Relaxed structures from a DFT study of Sn on Mg's site in MgF2 (P42/mnm)

They can include metastable forms and reference structures, such as a clean host or a free molecule. Learned potentials proposed many of the starting structures, and made any amorphous part.

A periodic cell (F52Mg25Sn), relaxed in HSE06:
78
Lattice="9.2388 0 -3.0447 0 4.6194 -9.1341 4.6194 9.2388 0" pbc="T T T"
Mg 6.896 6.939 -10.64
F 10.168 8.332 -10.638
F 8.337 10.093 -10.637
Mg 11.454 11.484 -10.627
F 10.091 12.919 -10.62
F 8.282 5.571 -10.454
Mg 4.645 9.297 -9.157
Mg 4.594 4.642 -9.133
F 5.969 6.051 -9.121
F 10.648 6.053 -9.131
F 1.524 6.233 -9.142
F 7.814 7.848 -9.123
F 3.293 7.905 -9.144
Mg 9.247 9.185 -9.122
F 10.61 10.607 -9.106
F 6.008 10.721 -9.144
F 7.785 12.495 -9.138
F 12.413 12.462 -9.14
Sn 4.745 13.717 -9.145
Mg 9.226 4.632 -9.011
F 12.955 10.18 -7.69
F 5.508 3.716 -7.634
F 3.702 5.537 -7.597
F 8.305 5.537 -7.555
Mg 6.912 6.938 -7.611
Mg 2.383 7.005 -7.587
F 10.149 8.311 -7.601
F 5.543 8.366 -7.647
F 8.341 10.117 -7.633
F 3.715 10.182 -7.627
Mg 7.003 11.51 -7.574
Mg 11.529 11.557 -7.62
F 1.039 3.604 -7.206
F 3.323 3.157 -6.057
F 7.796 3.24 -6.107
Mg 4.635 4.617 -6.092
Mg 9.217 4.599 -6.063
F 6.014 6.021 -6.102
F 10.622 5.99 -6.127
F 7.838 7.836 -6.102
F 3.243 7.875 -6.074
Mg 9.231 9.233 -6.09
Mg 4.646 9.263 -6.137
F 6.107 10.564 -6.067
F 10.599 10.655 -6.117
F 12.907 10.19 -4.788
F 5.535 8.313 -4.653
Mg 2.332 2.309 -4.568
Mg 6.897 2.309 -4.592
F 5.544 3.716 -4.567
F 10.165 3.716 -4.581
F 3.725 5.54 -4.583
F 8.32 5.492 -4.564
Mg 2.319 6.929 -4.572
Mg 6.943 6.922 -4.585
Mg 11.464 6.864 -4.606
F 10.132 8.311 -4.605
F 0.909 3.694 -4.497
F 8.35 10.137 -4.546
Mg 4.619 9.252 -3.185
F 1.424 1.425 -3.053
F 3.262 3.249 -3.075
Mg 4.641 4.648 -3.066
F 6.096 5.945 -3.086
F 3.198 7.833 -3.056
F 7.943 7.761 -3.092
Mg 9.261 9.213 -3.051
F 6.053 1.364 -3.043
F 7.857 3.15 -3.048
Mg 9.222 4.558 -3.044
F 10.582 5.941 -3.049
F 12.192 7.753 -3.046
F 5.668 8.224 -1.939
Mg 2.386 2.386 -1.564
Mg 7.008 6.882 -1.576
F 3.722 0.923 -1.547
F 5.546 3.745 -1.538
F 3.719 5.559 -1.55

A periodic cell (F52Mg25Sn, charge -1, net moment 1 μB), relaxed in HSE06:
78
Lattice="9.2388 0 -3.0447 0 4.6194 -9.1341 4.6194 9.2388 0" pbc="T T T"
F 10.159 12.946 -10.66
Mg 6.929 6.93 -10.631
F 10.167 8.364 -10.584
F 8.33 10.13 -10.65
Mg 11.502 11.48 -10.611
F 8.342 5.703 -10.221
F 1.447 6.39 -9.152
Mg 4.643 9.289 -9.16
Mg 4.616 4.621 -9.137
F 5.971 6.047 -9.107
F 3.309 7.897 -9.146
F 7.761 7.939 -9.094
Mg 9.211 9.245 -9.108
F 6.039 10.648 -9.143
F 10.604 10.628 -9.094
F 7.894 12.414 -9.146
F 12.35 12.497 -9.093
Sn 4.673 13.833 -9.127
Mg 9.234 4.608 -8.959
F 12.974 10.188 -7.748
F 5.491 3.712 -7.619
F 3.704 5.541 -7.615
Mg 6.928 6.94 -7.612
Mg 2.365 6.997 -7.587
F 5.533 8.328 -7.643
F 10.128 8.308 -7.613
F 3.701 10.104 -7.59
F 8.343 10.157 -7.594
Mg 6.943 11.55 -7.598
Mg 11.532 11.559 -7.59
F 8.35 5.586 -7.513
F 5.473 12.648 -7.078
F 3.272 3.206 -6.07
F 7.717 3.368 -6.124
Mg 4.628 4.626 -6.096
F 1.475 5.99 -6.064
F 6.029 6.017 -6.098
F 10.632 6.008 -6.109
F 3.245 7.85 -6.069
F 7.846 7.841 -6.079
Mg 4.665 9.231 -6.142
Mg 9.246 9.232 -6.082
F 6.169 10.478 -6.052
F 10.597 10.655 -6.111
Mg 9.213 4.628 -6.035
F 8.379 1.179 -5.08
F 5.524 8.272 -4.663
Mg 2.34 2.298 -4.588
Mg 6.933 2.307 -4.583
F 5.533 3.698 -4.585
F 10.182 3.757 -4.591
F 3.748 5.548 -4.566
Mg 2.318 6.927 -4.568
Mg 6.947 6.918 -4.567
Mg 11.515 6.864 -4.59
F 10.172 8.317 -4.567
F 8.388 10.148 -4.555
F 8.342 5.528 -4.535
F 0.903 3.674 -4.43
Mg 4.632 9.251 -3.218
F 1.515 1.366 -3.08
F 3.274 3.229 -3.088
Mg 4.668 4.612 -3.071
F 6.119 5.915 -3.085
F 7.909 7.809 -3.073
F 3.162 7.861 -3.074
F 6.009 1.423 -3.035
F 7.844 3.204 -3.039
Mg 9.238 4.566 -3.021
F 10.571 5.96 -3.033
F 12.43 7.481 -3.029
Mg 9.267 9.235 -3.043
F 5.538 8.148 -1.969
Mg 2.381 2.383 -1.571
F 3.714 5.494 -1.593
F 3.721 0.912 -1.521
F 5.549 3.719 -1.533
Mg 6.957 6.923 -1.549

A periodic cell (F52Mg25Sn, charge -2), relaxed in HSE06:
78
Lattice="9.2388 0 -3.0447 0 4.6194 -9.1341 4.6194 9.2388 0" pbc="T T T"
F 8.37 10.113 -10.657
F 10.137 12.924 -10.666
Mg 6.906 6.951 -10.627
F 10.169 8.335 -10.589
Mg 11.521 11.467 -10.554
F 8.261 5.655 -10.328
F 1.479 6.376 -9.195
F 3.301 7.898 -9.167
F 6.058 10.603 -9.174
F 7.888 12.409 -9.192
F 7.609 3.343 -9.054
Mg 9.272 4.533 -9.104
Mg 4.619 4.602 -9.138
F 5.975 6.037 -9.101
F 7.773 7.933 -9.11
Mg 9.232 9.244 -9.103
Mg 4.63 9.282 -9.142
F 10.631 10.604 -9.061
Sn 4.695 13.824 -9.148
F 12.979 10.159 -7.801
F 5.53 8.287 -7.657
F 5.403 3.644 -7.627
F 3.733 5.544 -7.616
F 8.426 5.64 -7.62
Mg 6.951 6.92 -7.619
Mg 2.363 6.954 -7.604
F 10.117 8.312 -7.597
F 3.69 10.051 -7.579
F 8.353 10.201 -7.634
Mg 6.853 11.611 -7.632
Mg 11.588 11.578 -7.523
F 5.284 12.098 -6.697
F 7.487 3.689 -6.173
F 3.204 3.242 -6.091
Mg 4.646 4.597 -6.093
Mg 9.174 4.669 -6.067
F 1.472 5.973 -6.07
F 6.022 6.03 -6.1
F 10.644 6.035 -6.084
F 3.243 7.82 -6.082
F 7.85 7.827 -6.078
F 12.404 7.882 -6.103
Mg 4.712 9.199 -6.111
Mg 9.202 9.276 -6.086
F 10.617 10.646 -6.087
F 6.389 10.192 -5.99
F 8.49 1.721 -5.505
Mg 2.292 2.275 -4.633
Mg 6.976 2.306 -4.567
F 10.183 3.789 -4.611
F 3.754 5.554 -4.57
Mg 2.315 6.933 -4.563
Mg 6.928 6.934 -4.559
Mg 11.525 6.916 -4.558
F 5.46 8.223 -4.563
F 10.151 8.325 -4.576
F 5.49 3.661 -4.548
F 8.362 5.572 -4.52
F 8.462 10.216 -4.527
F 0.892 3.694 -4.387
F 1.615 1.299 -3.093
F 3.243 3.258 -3.105
Mg 4.641 4.62 -3.065
F 6.128 5.891 -3.081
F 7.933 7.802 -3.088
Mg 4.596 9.314 -3.06
F 6.031 1.423 -3.012
F 7.833 3.24 -3.021
Mg 9.268 4.562 -3.039
F 10.595 5.953 -3.013
F 12.388 7.521 -2.957
Mg 9.276 9.244 -3.04
F 5.658 8.146 -1.916
Mg 2.369 2.389 -1.607
F 3.724 5.532 -1.574
Mg 7.007 6.877 -1.564
F 3.75 0.931 -1.514
F 5.521 3.718 -1.531

A periodic cell (F52Mg25Sn, charge +2), relaxed in DD-RSH-CAM:
78
Lattice="9.2388 0 -3.0447 0 4.6194 -9.1341 4.6194 9.2388 0" pbc="T T T"
F 8.355 5.501 -10.697
F 10.178 8.295 -10.662
F 10.15 12.943 -10.659
Mg 6.828 7.023 -10.645
F 8.382 10.081 -10.636
Mg 11.466 11.478 -10.586
F 6.036 6.031 -9.154
F 10.633 6.005 -9.171
F 7.844 7.793 -9.153
F 12.457 12.472 -9.162
Mg 4.639 4.626 -9.138
F 1.378 5.986 -9.138
F 3.203 7.826 -9.144
Mg 9.276 9.163 -9.115
Mg 4.601 9.269 -9.145
F 10.636 10.615 -9.087
F 6.019 10.693 -9.141
F 7.814 12.458 -9.144
Mg 9.239 4.615 -8.975
F 0.89 3.733 -7.655
F 5.518 8.356 -7.651
F 12.966 10.174 -7.656
F 5.517 3.719 -7.613
F 3.7 5.535 -7.638
F 8.318 5.509 -7.563
Mg 6.92 6.937 -7.6
Mg 2.403 6.994 -7.559
F 10.164 8.299 -7.591
F 8.374 10.085 -7.617
F 3.701 10.17 -7.632
Mg 7.044 11.458 -7.616
Mg 11.534 11.557 -7.592
F 3.201 3.223 -6.12
F 7.825 3.19 -6.054
Mg 4.605 4.648 -6.105
F 6.016 6.037 -6.093
F 10.631 5.997 -6.119
F 7.847 7.821 -6.085
F 3.232 7.861 -6.058
Mg 9.258 9.21 -6.073
Mg 4.643 9.262 -6.137
F 10.661 10.635 -6.058
F 6.037 10.668 -6.124
Mg 9.22 4.595 -6.041
Mg 2.329 2.3 -4.586
Mg 6.818 2.4 -4.562
F 5.488 3.773 -4.561
F 3.699 5.558 -4.587
Mg 2.312 6.929 -4.567
Mg 6.942 6.921 -4.578
Mg 11.461 6.864 -4.619
F 5.545 8.349 -4.615
F 8.346 10.138 -4.565
F 0.898 3.683 -4.521
F 10.163 3.687 -4.546
F 8.345 5.502 -4.527
F 10.163 8.322 -4.541
F 12.972 10.127 -4.524
Mg 4.624 9.242 -3.201
F 3.227 3.242 -3.091
Mg 4.587 4.695 -3.063
F 1.406 1.385 -3.017
F 6.049 1.399 -3.034
F 7.844 3.165 -3.037
Mg 9.262 4.588 -3.034
F 10.661 6.031 -3.034
F 6.02 6.064 -3.025
F 7.828 7.826 -3.024
F 3.229 7.852 -3.007
F 12.485 7.871 -3.038
Mg 9.225 9.232 -3.041
Mg 2.396 2.378 -1.592
F 3.713 0.915 -1.519
F 5.481 3.776 -1.542
F 3.684 5.562 -1.515
Mg 7.036 6.833 -1.533
F 5.51 8.355 -1.482
Sn 4.621 9.239 -0.003

A periodic cell (F52Mg25Sn, charge +1, net moment 1 μB), relaxed in DD-RSH-CAM:
78
Lattice="9.2388 0 -3.0447 0 4.6194 -9.1341 4.6194 9.2388 0" pbc="T T T"
Mg 6.866 6.981 -10.631
F 10.162 8.316 -10.65
F 8.348 10.098 -10.642
Mg 11.473 11.482 -10.612
F 10.129 12.937 -10.648
F 8.308 5.545 -10.522
Sn 0.001 4.62 -9.133
Mg 4.623 4.631 -9.133
F 6.007 6.045 -9.129
F 10.651 6.027 -9.144
F 1.492 6.093 -9.138
F 7.822 7.828 -9.129
F 3.243 7.863 -9.138
Mg 9.25 9.191 -9.118
Mg 4.622 9.273 -9.143
F 10.624 10.618 -9.105
F 6.008 10.708 -9.138
F 7.796 12.477 -9.14
F 12.437 12.454 -9.144
Mg 9.238 4.617 -8.996
F 12.961 10.166 -7.662
F 5.509 3.718 -7.619
F 3.714 5.538 -7.616
F 8.322 5.519 -7.561
Mg 6.921 6.937 -7.599
Mg 2.389 6.993 -7.573
F 10.149 8.314 -7.6
F 5.53 8.363 -7.636
F 8.35 10.113 -7.617
F 3.706 10.157 -7.622
Mg 7.001 11.501 -7.594
Mg 11.531 11.554 -7.609
F 0.933 3.691 -7.479
F 3.234 3.207 -6.089
F 7.808 3.217 -6.086
Mg 4.617 4.634 -6.096
Mg 9.222 4.598 -6.052
F 6.021 6.031 -6.092
F 10.629 5.998 -6.113
F 7.842 7.826 -6.086
F 3.234 7.859 -6.065
Mg 9.246 9.223 -6.082
Mg 4.641 9.259 -6.126
F 6.054 10.641 -6.092
F 10.629 10.651 -6.09
F 12.93 10.167 -4.702
Mg 2.332 2.303 -4.569
Mg 6.862 2.356 -4.585
F 5.513 3.745 -4.561
F 10.157 3.7 -4.557
F 3.714 5.544 -4.579
Mg 2.312 6.929 -4.567
Mg 6.942 6.92 -4.579
Mg 11.475 6.864 -4.605
F 5.542 8.338 -4.617
F 10.149 8.319 -4.562
F 8.354 10.139 -4.559
F 0.902 3.692 -4.517
F 8.332 5.495 -4.542
Mg 4.625 9.241 -3.183
F 3.239 3.239 -3.074
Mg 4.612 4.667 -3.06
F 1.427 1.403 -3.034
F 6.067 1.38 -3.039
F 7.855 3.149 -3.04
Mg 9.241 4.584 -3.035
F 6.04 6.03 -3.049
F 10.62 5.995 -3.04
F 3.213 7.83 -3.034
F 7.855 7.812 -3.049
F 12.372 7.763 -3.041
Mg 9.24 9.227 -3.045
F 5.554 8.314 -1.654
Mg 2.39 2.375 -1.566
F 3.734 0.921 -1.531
F 5.515 3.76 -1.537
F 3.701 5.541 -1.528
Mg 6.997 6.876 -1.546

A periodic cell (F52Mg25Sn), relaxed in DD-RSH-CAM:
78
Lattice="9.2388 0 -3.0447 0 4.6194 -9.1341 4.6194 9.2388 0" pbc="T T T"
Mg 6.897 6.941 -10.633
F 10.157 8.336 -10.634
F 8.335 10.094 -10.643
Mg 11.452 11.48 -10.63
F 10.089 12.926 -10.626
F 8.283 5.57 -10.433
Mg 4.647 9.291 -9.156
Mg 4.601 4.639 -9.134
F 5.98 6.054 -9.118
F 10.659 6.061 -9.128
F 1.546 6.241 -9.142
F 7.808 7.846 -9.118
F 3.294 7.908 -9.143
Mg 9.239 9.194 -9.122
F 10.613 10.614 -9.112
F 6.017 10.716 -9.144
F 12.406 12.447 -9.137
F 7.787 12.483 -9.138
Sn 4.715 13.753 -9.144
Mg 9.234 4.623 -9.004
F 12.962 10.165 -7.688
F 5.503 3.72 -7.632
F 3.714 5.537 -7.602
F 8.317 5.527 -7.555
Mg 6.916 6.936 -7.609
Mg 2.385 7.01 -7.588
F 10.141 8.319 -7.607
F 5.54 8.37 -7.644
F 8.343 10.118 -7.625
F 3.719 10.168 -7.627
Mg 6.997 11.514 -7.568
Mg 11.528 11.552 -7.622
F 1.031 3.61 -7.21
F 3.31 3.161 -6.056
F 7.792 3.232 -6.112
Mg 4.633 4.618 -6.094
Mg 9.219 4.598 -6.06
F 6.024 6.023 -6.103
F 10.626 5.998 -6.12
F 7.833 7.828 -6.101
F 3.239 7.868 -6.078
Mg 9.233 9.23 -6.091
Mg 4.649 9.261 -6.137
F 6.105 10.578 -6.064
F 10.605 10.658 -6.119
F 12.908 10.189 -4.807
F 5.532 8.321 -4.658
Mg 2.336 2.31 -4.567
Mg 6.895 2.313 -4.601
F 5.537 3.721 -4.57
F 10.157 3.719 -4.578
F 3.731 5.533 -4.582
F 8.326 5.483 -4.565
Mg 2.318 6.93 -4.572
Mg 6.943 6.92 -4.587
Mg 11.461 6.86 -4.604
F 10.126 8.314 -4.603
F 8.36 10.132 -4.551
F 0.905 3.703 -4.49
Mg 4.627 9.245 -3.19
F 1.437 1.434 -3.056
F 3.259 3.243 -3.071
Mg 4.643 4.646 -3.067
F 6.094 5.955 -3.09
F 3.189 7.822 -3.061
F 7.928 7.763 -3.093
Mg 9.257 9.213 -3.053
F 6.064 1.369 -3.045
F 7.851 3.145 -3.048
Mg 9.222 4.561 -3.043
F 10.578 5.939 -3.048
F 12.193 7.725 -3.047
F 5.658 8.229 -1.936
Mg 2.391 2.39 -1.561
Mg 6.999 6.886 -1.582
F 3.734 0.921 -1.544
F 5.542 3.749 -1.539
F 3.723 5.545 -1.549

A periodic cell (F52Mg25Sn, charge -1, net moment 1 μB), relaxed in DD-RSH-CAM:
78
Lattice="9.2388 0 -3.0447 0 4.6194 -9.1341 4.6194 9.2388 0" pbc="T T T"
Mg 6.922 6.915 -10.629
F 10.149 8.338 -10.61
F 8.322 10.116 -10.641
Mg 11.479 11.472 -10.613
F 10.139 12.95 -10.638
F 8.251 5.602 -10.177
Mg 4.669 9.289 -9.165
Mg 4.604 4.637 -9.13
F 5.942 6.081 -9.095
F 10.682 6.065 -9.096
F 1.614 6.249 -9.141
F 3.315 7.919 -9.147
F 7.788 7.89 -9.095
Mg 9.212 9.223 -9.112
F 10.595 10.62 -9.108
F 6.058 10.653 -9.143
F 7.878 12.434 -9.14
F 12.394 12.425 -9.097
Mg 9.237 4.614 -8.921
F 12.961 10.147 -7.775
F 5.516 3.738 -7.637
F 3.721 5.528 -7.581
Mg 6.924 6.935 -7.607
Mg 2.388 6.997 -7.581
F 10.139 8.336 -7.599
F 5.55 8.354 -7.645
F 3.723 10.136 -7.623
F 8.32 10.126 -7.615
Mg 11.529 11.543 -7.596
Mg 6.96 11.557 -7.583
F 8.333 5.556 -7.487
F 1.036 3.559 -6.987
Mg 4.667 9.247 -6.165
F 7.734 3.329 -6.126
Mg 4.654 4.609 -6.09
F 6.031 6.031 -6.09
F 10.623 6.005 -6.095
F 3.256 7.849 -6.082
F 7.848 7.826 -6.086
Mg 9.225 9.246 -6.088
F 6.141 10.531 -6.053
F 10.524 10.709 -6.135
F 3.35 3.149 -6.044
Mg 9.211 4.608 -6.013
F 12.834 10.301 -5.19
F 5.544 8.304 -4.689
Mg 2.349 2.312 -4.581
Mg 6.917 2.3 -4.596
F 5.556 3.729 -4.562
F 10.156 3.719 -4.555
F 3.738 5.519 -4.58
Mg 2.319 6.927 -4.567
Mg 6.953 6.923 -4.569
Mg 11.493 6.859 -4.598
F 10.158 8.328 -4.596
F 8.329 5.503 -4.533
F 8.363 10.118 -4.541
F 0.916 3.707 -4.403
Mg 4.635 9.244 -3.252
F 1.485 1.43 -3.082
F 3.282 3.236 -3.069
Mg 4.666 4.633 -3.066
F 6.093 5.963 -3.083
F 3.194 7.792 -3.084
F 7.937 7.775 -3.08
F 6.005 1.42 -3.039
F 7.824 3.197 -3.036
Mg 9.211 4.566 -3.014
F 10.564 5.94 -3.033
F 12.276 7.599 -3.036
Mg 9.276 9.219 -3.048
F 5.624 8.246 -2.008
Mg 2.4 2.381 -1.565
F 3.73 5.517 -1.569
F 3.744 0.907 -1.542
F 5.557 3.738 -1.539
Mg 6.959 6.939 -1.55
Sn 4.64 9.227 -0.017

A periodic cell (F52Mg25Sn, charge -2), relaxed in DD-RSH-CAM:
78
Lattice="9.2388 0 -3.0447 0 4.6194 -9.1341 4.6194 9.2388 0" pbc="T T T"
F 10.144 12.945 -10.652
Mg 6.899 6.949 -10.631
F 10.158 8.31 -10.606
F 8.36 10.106 -10.643
Mg 11.526 11.469 -10.554
F 8.219 5.633 -10.279
F 1.616 6.278 -9.187
F 3.29 7.933 -9.175
Mg 4.643 9.287 -9.168
F 6.072 10.614 -9.173
F 7.897 12.41 -9.173
Mg 4.629 4.61 -9.138
F 10.69 6.021 -9.107
F 5.959 6.066 -9.114
F 7.786 7.906 -9.114
Mg 9.247 9.225 -9.109
F 10.634 10.598 -9.082
Sn 4.659 13.836 -9.133
Mg 9.261 4.578 -9.043
F 12.369 12.449 -9.04
F 13.015 10.089 -7.906
F 5.524 3.722 -7.663
F 5.524 8.269 -7.693
F 8.323 10.135 -7.67
F 3.745 5.512 -7.597
F 8.386 5.623 -7.584
Mg 2.385 6.947 -7.608
Mg 6.945 6.921 -7.628
F 10.131 8.334 -7.584
F 3.767 10.105 -7.613
Mg 6.932 11.569 -7.625
Mg 11.651 11.503 -7.47
F 1.071 3.109 -6.469
Mg 4.722 9.143 -6.165
F 3.421 3.123 -6.087
F 7.576 3.626 -6.106
Mg 4.702 4.574 -6.102
F 6.045 6.033 -6.097
F 10.623 6.071 -6.064
F 3.254 7.794 -6.107
F 7.833 7.82 -6.081
Mg 9.155 9.297 -6.079
F 6.327 10.205 -6.057
F 10.411 10.766 -6.104
Mg 9.167 4.717 -6.009
F 12.734 10.686 -5.696
Mg 2.218 2.344 -4.707
Mg 6.918 2.317 -4.568
F 10.12 3.75 -4.563
F 3.742 5.531 -4.59
Mg 2.318 6.931 -4.564
Mg 6.933 6.933 -4.55
Mg 11.498 6.92 -4.564
F 5.488 8.226 -4.589
F 10.138 8.357 -4.588
F 5.538 3.733 -4.519
F 8.354 5.581 -4.485
F 8.352 10.146 -4.503
F 0.882 3.787 -4.272
F 1.485 1.417 -3.129
F 3.244 3.255 -3.098
Mg 4.627 4.635 -3.067
F 6.1 5.939 -3.068
F 3.192 7.83 -3.068
F 7.936 7.781 -3.072
Mg 4.615 9.272 -3.124
F 6 1.441 -3.02
F 7.812 3.234 -3.02
Mg 9.242 4.566 -3.012
F 10.589 5.93 -3.004
F 12.282 7.574 -2.984
Mg 9.259 9.245 -3.043
F 5.688 8.209 -1.916
Mg 2.359 2.39 -1.623
F 3.722 5.544 -1.571
Mg 6.997 6.895 -1.556
F 3.743 0.914 -1.532
F 5.522 3.738 -1.542

A periodic cell (F52Mg25Sn, charge -1, net moment 1 μB), relaxed in HSE06:
78
Lattice="9.2388 0 -3.0447 0 4.6194 -9.1341 4.6194 9.2388 0" pbc="T T T"
Mg 6.917 6.921 -10.633
F 10.159 8.331 -10.612
F 8.33 10.124 -10.64
Mg 11.484 11.484 -10.61
F 10.142 12.944 -10.633
F 8.244 5.616 -10.185
Mg 4.66 9.291 -9.163
Mg 4.603 4.64 -9.131
F 5.934 6.08 -9.098
F 10.671 6.053 -9.1
F 1.609 6.234 -9.141
F 3.306 7.919 -9.143
F 7.786 7.902 -9.1
Mg 9.22 9.221 -9.113
F 6.06 10.642 -9.146
F 10.602 10.614 -9.102
F 7.882 12.439 -9.141
F 12.406 12.445 -9.098
Sn 4.643 13.845 -9.12
Mg 9.236 4.616 -8.932
F 12.96 10.17 -7.77
F 5.527 3.734 -7.641
F 3.719 5.533 -7.577
Mg 6.923 6.936 -7.609
Mg 2.384 6.991 -7.581
F 5.542 8.341 -7.646
F 10.148 8.327 -7.597
F 3.715 10.147 -7.624
F 8.321 10.133 -7.62
Mg 11.533 11.548 -7.593
Mg 6.959 11.558 -7.596
F 8.332 5.568 -7.49
F 1.038 3.558 -7.009
Mg 4.663 9.248 -6.163
F 3.356 3.147 -6.051
F 7.739 3.335 -6.118
Mg 4.656 4.605 -6.091
F 6.03 6.019 -6.09
F 10.626 5.995 -6.105
F 7.848 7.836 -6.088
F 3.252 7.861 -6.073
Mg 9.221 9.251 -6.088
F 6.14 10.519 -6.062
F 10.523 10.708 -6.129
Mg 9.215 4.608 -6.017
F 12.84 10.296 -5.167
F 5.546 8.288 -4.69
Mg 2.344 2.309 -4.587
Mg 6.918 2.299 -4.584
F 5.557 3.723 -4.559
F 10.163 3.709 -4.556
F 3.731 5.529 -4.581
Mg 2.319 6.928 -4.567
Mg 6.955 6.92 -4.569
Mg 11.493 6.864 -4.597
F 10.159 8.323 -4.602
F 8.336 5.513 -4.533
F 8.351 10.123 -4.536
F 0.917 3.686 -4.41
Mg 4.639 9.242 -3.251
F 1.471 1.411 -3.08
F 3.275 3.241 -3.077
Mg 4.658 4.635 -3.066
F 6.093 5.953 -3.079
F 3.207 7.804 -3.078
F 7.945 7.776 -3.08
F 6.002 1.414 -3.039
F 7.821 3.209 -3.034
Mg 9.219 4.564 -3.015
F 10.572 5.938 -3.036
F 12.272 7.62 -3.038
Mg 9.276 9.216 -3.048
F 5.632 8.239 -2
Mg 2.395 2.374 -1.568
F 3.72 5.525 -1.567
F 3.737 0.913 -1.547
F 5.547 3.729 -1.54
Mg 6.962 6.933 -1.546

A periodic cell (F52Mg25Sn, charge -2), relaxed in HSE06:
78
Lattice="9.2388 0 -3.0447 0 4.6194 -9.1341 4.6194 9.2388 0" pbc="T T T"
F 10.143 12.928 -10.651
Mg 6.891 6.961 -10.63
F 10.171 8.302 -10.604
F 8.377 10.113 -10.644
Mg 11.527 11.473 -10.547
F 8.223 5.651 -10.303
F 1.585 6.266 -9.192
F 3.279 7.934 -9.174
Mg 4.628 9.293 -9.165
F 6.062 10.611 -9.176
F 7.889 12.421 -9.173
Sn 0.04 4.616 -9.142
Mg 4.623 4.612 -9.139
Mg 9.258 4.571 -9.067
F 10.69 6.001 -9.116
F 5.954 6.058 -9.117
F 7.784 7.924 -9.116
Mg 9.263 9.221 -9.108
F 10.654 10.591 -9.057
F 12.343 12.501 -9.048
F 13.038 10.133 -7.901
F 5.516 3.696 -7.668
F 5.51 8.252 -7.702
F 8.341 10.159 -7.684
F 3.739 5.514 -7.594
F 8.398 5.64 -7.597
Mg 2.385 6.94 -7.614
Mg 6.944 6.919 -7.63
F 10.137 8.326 -7.576
F 3.757 10.116 -7.604
Mg 6.916 11.569 -7.633
Mg 11.661 11.523 -7.461
F 5.611 12.267 -6.483
Mg 4.729 9.145 -6.159
F 3.388 3.137 -6.094
F 7.536 3.676 -6.09
Mg 4.706 4.565 -6.101
F 6.037 6.03 -6.096
F 10.629 6.056 -6.069
F 3.248 7.813 -6.099
F 7.845 7.817 -6.083
Mg 9.146 9.306 -6.08
F 6.38 10.145 -6.08
F 10.43 10.758 -6.094
Mg 9.162 4.718 -6.018
F 12.796 10.736 -5.67
Mg 2.202 2.322 -4.716
Mg 6.928 2.318 -4.558
F 10.128 3.737 -4.577
F 3.737 5.541 -4.597
Mg 2.316 6.931 -4.564
Mg 11.5 6.929 -4.559
F 5.48 8.208 -4.58
F 10.146 8.359 -4.593
F 5.522 3.713 -4.507
F 8.368 5.595 -4.477
Mg 6.935 6.931 -4.549
F 8.358 10.171 -4.495
F 0.873 3.754 -4.28
F 1.505 1.373 -3.12
F 3.228 3.26 -3.118
Mg 4.611 4.639 -3.067
F 6.103 5.92 -3.065
F 3.195 7.849 -3.061
F 7.941 7.79 -3.072
Mg 4.624 9.273 -3.103
F 6.007 1.428 -3.017
F 7.821 3.239 -3.016
Mg 9.26 4.558 -3.017
F 10.605 5.929 -3.006
F 12.305 7.596 -2.974
Mg 9.263 9.244 -3.041
F 5.684 8.188 -1.893
Mg 2.357 2.383 -1.626
F 3.711 5.558 -1.57
Mg 7.008 6.882 -1.556
F 3.741 0.927 -1.531
F 5.509 3.731 -1.542

A periodic cell (F52Mg25Sn), relaxed in HSE06:
78
Lattice="9.2388 0 -3.0447 0 4.6194 -9.1341 4.6194 9.2388 0" pbc="T T T"
Mg 6.85 6.977 -10.603
F 10.139 8.299 -10.629
F 8.313 10.113 -10.641
Mg 11.472 11.472 -10.615
F 10.137 12.935 -10.632
F 8.19 5.635 -10.24
Mg 4.597 4.646 -9.128
F 10.66 6.026 -9.123
F 1.666 6.105 -9.133
F 5.915 6.098 -9.087
F 3.276 7.917 -9.13
F 7.762 7.913 -9.093
Mg 9.217 9.21 -9.113
Mg 4.636 9.3 -9.134
F 10.596 10.609 -9.103
F 6.001 10.708 -9.131
F 12.434 12.433 -9.126
F 7.805 12.494 -9.135
Mg 9.239 4.606 -8.994
F 12.949 10.164 -7.682
F 5.508 3.721 -7.632
F 3.727 5.547 -7.574
Mg 6.916 6.936 -7.593
Mg 11.539 6.929 -7.607
Mg 2.394 6.994 -7.572
F 10.134 8.318 -7.596
F 5.538 8.367 -7.615
F 3.693 10.142 -7.598
F 8.315 10.142 -7.612
Mg 6.961 11.549 -7.587
Mg 11.526 11.55 -7.611
F 8.324 5.545 -7.526
F 0.951 3.668 -7.391
F 3.259 3.203 -6.062
F 7.752 3.294 -6.112
Mg 4.627 4.625 -6.089
F 6.021 6.022 -6.077
F 10.615 5.983 -6.105
F 7.844 7.837 -6.076
F 3.236 7.869 -6.052
Mg 9.223 9.242 -6.087
Mg 4.641 9.259 -6.116
F 6.062 10.618 -6.071
F 10.535 10.701 -6.122
Mg 9.212 4.596 -6.042
F 12.819 10.254 -4.972
Mg 2.329 2.301 -4.559
Mg 6.856 2.349 -4.605
F 10.143 3.676 -4.552
F 3.709 5.547 -4.578
Mg 6.947 6.92 -4.568
Mg 11.476 6.853 -4.592
F 5.553 8.321 -4.624
F 10.156 8.321 -4.582
F 0.903 3.678 -4.489
F 5.517 3.741 -4.546
F 8.315 5.492 -4.532
F 8.35 10.142 -4.544
Mg 4.633 9.226 -3.168
F 3.248 3.251 -3.073
Mg 4.611 4.673 -3.057
F 6.045 6.01 -3.056
F 7.889 7.807 -3.058
Sn 9.113 0.141 -3.034
F 1.445 1.397 -3.038
F 6.073 1.364 -3.041
F 7.851 3.137 -3.035
Mg 9.213 4.561 -3.021
F 10.566 5.953 -3.035
F 12.334 7.625 -3.037
F 3.21 7.805 -3.047
Mg 9.264 9.216 -3.046
F 5.577 8.287 -1.724
F 3.767 0.94 -1.559
Mg 2.405 2.374 -1.552
F 5.521 3.765 -1.542
F 3.69 5.526 -1.541
Mg 6.962 6.919 -1.539
